Crystal record: Mg3Pt7 (C2/m)

The starting structure is a calculated one from the Alexandria database (agm005536027).

Method
Our DFT code relaxed the cell in r2SCAN, with our DFT code's soft PAW datasets, plane waves to 500 eV, Gaussian smearing of 0.1 eV. That geometry also served for the hybrid HSE06 (our DFT code). A copy was also relaxed with PBEsol (our DFT code) and the machine-learned potential SevenNet-0.

Computing times, on virtual CPUs of a shared AMD EPYC server
Method | k-points | One run
r2SCAN (our DFT code) | 8×8×6 | 2.1 min on 1 CPU
r2SCAN (VASP) | 8×8×6 | not given
PBEsol (our DFT code) | 8×8×6 | 73 s on 1 CPU
TASK (VASP) | 8×8×6 | not given
r2SCAN+D3(BJ) (our DFT code) | 8×8×6 | 58 s on 1 CPU
HSE06 (our DFT code) | 8×8×6 | 74 s on 12 CPUs
HISS (our DFT code) | 8×8×6 | 67 s on 12 CPUs
SevenNet-0 | n/a | under 1 s on 1 CPU
One run is the wall time to compute the 10-atom cell from scratch, at fixed geometry with those k-points, plus any analysis of its bands, orbitals and charges, which differs between methods.

HSE06 tends to make a metal's bands too wide and its moments too large, so a GGA is often nearer to measurement. The density of states is a broadened average over interpolated bands, and can be 20% or more from the value at the Fermi level itself.

Structure
The crystal is monoclinic, C2/m (No. 12), with a = 14.290 Å, b = 3.952 Å, c = 5.551 Å, β = 102.7°. Its sites are Mg 2a (0, 0, 0), 4i (0.1940, 0, 0.606); Pt 2c (0, 0, 1/2), 4i (0.2017, 0, 0.105), 4i (0.6029, 0, 0.303), 4i (0.4000, 0, 0.197).

Properties
Formation energy (eV/atom): r2SCAN gives −0.665, PBEsol gives −0.602, SevenNet-0 gives −0.617
Volume per atom (Å³): r2SCAN gives 15.29, PBEsol gives 15.10, SevenNet-0 gives 15.70
Bulk modulus (GPa): PBEsol gives 193, SevenNet-0 gives 167
Density of states at E_F (states/eV per atom): r2SCAN gives 0.61, HSE06 gives 0.51, PBEsol gives 0.63
Shear modulus (GPa): PBEsol gives 81, SevenNet-0 gives 37
Debye temperature from elasticity (K): PBEsol gives 305, SevenNet-0 gives 210
Highest phonon at Γ (cm⁻¹): PBEsol gives 314, SevenNet-0 gives 270

It has no band gap in r2SCAN, and the states at the Fermi level are mainly Pt d. It has none in HSE06 or HISS either. The force field EAM disagrees on the highest TO phonon at Γ, giving 432 cm⁻¹.

Stability
At 0 K, PBEsol finds no imaginary vibration at the zone centre.